Relaxed structures: Hf3PtS8

Sheets with different numbers of layers were taken from layered Hf3PtS8, stacked as in the bulk. Each sheet stands free in vacuum, and its atoms and in-plane lattice relaxed.

Hf3PtS8 (P2/m), relaxed in r2SCAN+D3(BJ):
{"group": "P2/m", "cell": {"a": 8.335, "b": 3.607, "c": 8.628, "beta": 92.1}, "sites": [["Hf", "1f", 0, 0.5, 0.5], ["Hf", "2m", 0.2562, 0, 0.2406], ["Pt", "1e", 0.5, 0.5, 0], ["S", "2m", 0.2114, 0, 0.531], ["S", "2m", 0.3103, 0, 0.9541], ["S", "2n", 0.0422, 0.5, 0.2087], ["S", "2n", 0.4665, 0.5, 0.2777]]}

Hf3PtS8 (P2/m), relaxed in rVV10:
{"group": "P2/m", "cell": {"a": 8.341, "b": 3.655, "c": 8.68, "beta": 93.19}, "sites": [["Hf", "1f", 0, 0.5, 0.5], ["Hf", "2m", 0.2548, 0, 0.2395], ["Pt", "1e", 0.5, 0.5, 0], ["S", "2m", 0.2139, 0, 0.5318], ["S", "2m", 0.3051, 0, 0.9516], ["S", "2n", 0.0376, 0.5, 0.2068], ["S", "2n", 0.4671, 0.5, 0.2806]]}

A sheet of Hf3PtS8 (P2/m), 1 layer, relaxed in r2SCAN+D3(BJ):
12
Lattice="3.6148 0 0 0 12.1993 0 0 0 15.9873" pbc="T T F"
S 0 4.18 6.526
S 1.807 7.369 6.476
S 1.807 1.036 6.608
S 0 10.131 6.638
Hf 0 6.324 7.911
Hf 1.807 3.166 7.994
Pt 1.807 9.266 7.994
Hf 0 0.009 8.077
S 0 8.401 9.35
S 1.807 5.297 9.38
S 0 2.152 9.461
S 1.807 11.164 9.512

A sheet of Hf3PtS8 (P2/m), 1 layer, relaxed in rVV10:
12
Lattice="3.6572 0 0 0 12.3238 0 0 0 15.9873" pbc="T T F"
S 1.829 7.433 6.445
S 0 4.219 6.509
S 1.829 1.045 6.598
S 0 10.249 6.61
Hf 0 6.388 7.903
Hf 1.829 3.199 7.994
Pt 1.829 9.361 7.994
Hf 0 0.009 8.085
S 1.829 5.353 9.389
S 0 8.472 9.377
S 0 2.179 9.478
S 1.829 11.288 9.543

A sheet of Hf3PtS8 (P2/m), 2 layers, relaxed in r2SCAN+D3(BJ):
24
Lattice="3.611 0 0 0 12.2055 0 0 0 21.8325" pbc="T T F"
S 1.806 1.065 6.525
S 0 4.243 6.49
S 1.806 7.371 6.503
S 0 10.125 6.619
Hf 1.806 3.188 7.924
Hf 0 0.04 7.998
Hf 0 6.348 7.95
Pt 1.806 9.282 7.991
S 0 2.171 9.379
S 1.806 5.278 9.389
S 0 8.437 9.367
S 1.806 11.227 9.448
S 1.806 1.445 12.385
S 1.806 7.394 12.444
S 0 4.235 12.465
S 0 10.502 12.453
Hf 0 0.426 13.834
Pt 1.806 3.39 13.841
Hf 0 6.324 13.882
Hf 1.806 9.484 13.909
S 0 2.547 15.214
S 1.806 5.302 15.33
S 0 8.429 15.342
S 1.806 11.608 15.308

A sheet of Hf3PtS8 (P2/m), 2 layers, relaxed in rVV10:
24
Lattice="3.6557 0 0 0 12.3442 0 0 0 21.8325" pbc="T T F"
S 1.828 1.067 6.517
S 0 4.285 6.488
S 1.828 7.429 6.504
S 0 10.235 6.611
Hf 1.828 3.213 7.927
Hf 0 0.033 8.009
Hf 0 6.41 7.976
Pt 1.828 9.375 8.016
S 0 2.189 9.401
S 1.828 5.319 9.425
S 0 8.51 9.426
S 1.828 11.365 9.486
S 1.828 1.451 12.346
S 0 4.307 12.407
S 1.828 7.497 12.408
S 0 10.627 12.432
Hf 0 0.439 13.823
Pt 1.828 3.441 13.816
Hf 0 6.406 13.857
Hf 1.828 9.603 13.905
S 0 2.581 15.222
S 1.828 5.387 15.328
S 0 8.531 15.345
S 1.828 11.749 15.316
